Relaxed structures: YInSc8Ga2N12

In YInSc8Ga2N12, every In atom was replaced by Al, La, Lu or Bi. Each began in the structure of YInSc8Ga2N12, and the atoms and the lattice relaxed within its symmetry.

YAlSc8Ga2N12 (C2/m), relaxed in PBEsol:
{"group": "C2/m", "cell": {"a": 8.849, "b": 8.848, "c": 7.067, "beta": 108.23}, "sites": [["Al", "2a", 0, 0, 0], ["Ga", "4e", 0.25, 0.25, 0], ["N", "4g", 0, 0.2334, 0], ["N", "4i", 0.0831, 0, 0.3332], ["N", "4i", 0.0853, 0.5, 0.3395], ["N", "4i", 0.2333, 0, 0.9996], ["N", "8j", 0.1672, 0.2497, 0.6689], ["Sc", "4i", 0.1639, 0, 0.6686], ["Sc", "4i", 0.1703, 0.5, 0.6683], ["Sc", "8j", 0.083, 0.2468, 0.3321], ["Y", "2b", 0, 0.5, 0]]}

LaYSc8Ga2N12 (C2/m), unstable to distortion according to a learned potential, relaxed in PBEsol:
{"group": "C2/m", "cell": {"a": 9.165, "b": 9.153, "c": 7.18, "beta": 108.57}, "sites": [["Ga", "4e", 0.25, 0.25, 0], ["La", "2a", 0, 0, 0], ["N", "4g", 0, 0.2564, 0], ["N", "4i", 0.086, 0.5, 0.346], ["N", "4i", 0.0901, 0, 0.3557], ["N", "4i", 0.243, 0.5, 0.998], ["N", "8j", 0.1673, 0.2503, 0.6695], ["Sc", "4i", 0.164, 0.5, 0.6635], ["Sc", "4i", 0.1681, 0, 0.6646], ["Sc", "8j", 0.085, 0.2517, 0.3397], ["Y", "2b", 0, 0.5, 0]]}

YLuSc8Ga2N12 (C2/m), unstable to distortion according to a learned potential, relaxed in PBEsol:
{"group": "C2/m", "cell": {"a": 9.028, "b": 9.023, "c": 7.081, "beta": 108.58}, "sites": [["Ga", "4e", 0.25, 0.25, 0], ["Lu", "2a", 0, 0, 0], ["N", "4g", 0, 0.2474, 0], ["N", "4i", 0.0848, 0, 0.3401], ["N", "4i", 0.0862, 0.5, 0.3438], ["N", "4i", 0.2473, 0, 0.9996], ["N", "8j", 0.1676, 0.2499, 0.6704], ["Sc", "4i", 0.166, 0, 0.6667], ["Sc", "4i", 0.1674, 0.5, 0.6669], ["Sc", "8j", 0.0837, 0.2494, 0.3347], ["Y", "2b", 0, 0.5, 0]]}

YBiSc8Ga2N12 (C2/m), unstable to distortion according to a learned potential, relaxed in PBEsol:
{"group": "C2/m", "cell": {"a": 9.089, "b": 9.079, "c": 7.144, "beta": 108.49}, "sites": [["Bi", "2a", 0, 0, 0], ["Ga", "4e", 0.25, 0.25, 0], ["N", "4g", 0, 0.2541, 0], ["N", "4i", 0.0859, 0.5, 0.3449], ["N", "4i", 0.0889, 0, 0.3523], ["N", "4i", 0.2458, 0.5, 0.0001], ["N", "8j", 0.168, 0.2502, 0.6727], ["Sc", "4i", 0.1654, 0.5, 0.6632], ["Sc", "4i", 0.1667, 0, 0.6658], ["Sc", "8j", 0.0846, 0.2506, 0.338], ["Y", "2b", 0, 0.5, 0]]}
